Monoclinic K2HSBr from first principles

The starting structure is a calculated one from the Alexandria database (agm005000965).

How was it computed?
HSE06: hybrid DFT (our DFT code), gave the structure
r2SCAN: meta-GGA DFT (our DFT code), relaxed for itself
MACE-MPA-0: machine-learned potential, relaxed for itself

Computing times, on virtual CPUs of a shared AMD EPYC server
Method | k-points | One run
HSE06 (our DFT code) | 4×6×3 | 76 s on 2 CPUs
HSE06 (VASP) | 3×4×2 | not given
r2SCAN (our DFT code) | 4×6×3 | 48 s on 1 CPU
mBEEF (VASP) | 4×6×3 | not given
r2SCAN+D4 (our DFT code) | 4×6×3 | 29 s on 1 CPU
HSE12s (VASP) | 2×3×2 | not given
MACE-MPA-0 | n/a | under 1 s on 1 CPU
One run is the wall time to compute the 10-atom cell from scratch, at fixed geometry with those k-points, plus any analysis of its bands, orbitals and charges, which differs between methods. Semilocal runs correct the energies, forces and stresses of HSE06 (VASP) for a coarse k-mesh, and a single run's time leaves them out.

The formation energy's elemental references include the Br2 molecule and the S8 molecule.

Where are the atoms?
The crystal is monoclinic (P21/m). Its primitive cell in JSON:
{"lattice_angstrom": [[6.6608, 0.0, 0.0396], [0.0, 4.8573, 0.0], [-1.1059, 0.0, 8.9963]], "species": ["H", "H", "S", "S", "K", "K", "K", "K", "Br", "Br"], "fractional": [[0.63, 0.75, 0.7499], [0.37, 0.25, 0.2501], [0.7643, 0.75, 0.8725], [0.2357, 0.25, 0.1275], [0.2222, 0.75, 0.3715], [0.7778, 0.25, 0.6285], [0.2608, 0.75, 0.8914], [0.7392, 0.25, 0.1086], [0.7272, 0.75, 0.3717], [0.2728, 0.25, 0.6283]]}

What does the calculation predict?
Method | Band gap (eV) | Formation energy (eV/atom) | Volume per atom (Å³) | Harmonic-mean electron mass (m_e)
HSE06 | 4.55 | −1.279 | 29.13 | n/a
r2SCAN | 4.05 | −1.380 | 28.36 | 0.407
MACE-MPA-0 | n/a | −1.251 | 29.00 | n/a

In HSE06 the gap is direct; the valence edge is mainly S p; the conduction edge is mainly K s, S s and Br s.

What is known of its stability?
At 0 K, PBEsol in our DFT code finds no imaginary vibration at the zone centre, though MACE-MPA-0 finds almost no stiffness against one strain.